Relaxed structures: W4Se5Te3

The amount of P in W4Se5Te3 was varied, by putting it in place of one Se atom (site 2 of 5) in cells of 36 and 12 atoms. In each cell the atoms and the lattice relaxed.

P substituting for Se (site 2 of 5) in W4Se5Te3 (P3m1), 6.67% P, relaxed in PBE+D3(BJ) (VASP):
{"group": "P31m", "cell": {"a": 5.823, "c": 26.082}, "sites": [["P", "1a", 0, 0, 0.3082], ["Se", "1a", 0, 0, 0.8115], ["Se", "2b", "1/3", "2/3", 0.3029], ["Se", "2b", "1/3", "2/3", 0.8115], ["Se", "3c", 0, 0.3312, 0.1938], ["Se", "3c", 0, 0.3334, 0.5568], ["Se", "3c", 0, 0.334, 0.0667], ["Te", "1a", 0, 0, 0.4386], ["Te", "1a", 0, 0, 0.9473], ["Te", "2b", "1/3", "2/3", 0.4375], ["Te", "2b", "1/3", "2/3", 0.9472], ["Te", "3c", 0, 0.3333, 0.6925], ["W", "1a", 0, 0, 0.1299], ["W", "1a", 0, 0, 0.6197], ["W", "2b", "1/3", "2/3", 0.1303], ["W", "2b", "1/3", "2/3", 0.6198], ["W", "3c", 0, 0.3279, 0.3644], ["W", "3c", 0, 0.3333, 0.8745]]}

P substituting for Se (site 2 of 5) in W4Se5Te3 (P3m1), 20% P, spin-polarized, relaxed in PBE+D3(BJ) (VASP):
12
Lattice="3.3578 0 0 -1.6789 2.9079 0 0 0 25.9372" pbc="T T T"
Se 1.679 0.969 1.77
W 0 1.939 3.426
Se 1.679 0.969 5.089
P 0 1.939 7.941
W 1.679 0.969 9.35
Te 0 1.939 11.316
Se 1.679 0.969 14.402
W 0 1.939 16.047
Te 1.679 0.969 17.946
Se 0 1.939 21.05
W 1.679 0.969 22.694
Te 0 1.939 24.593
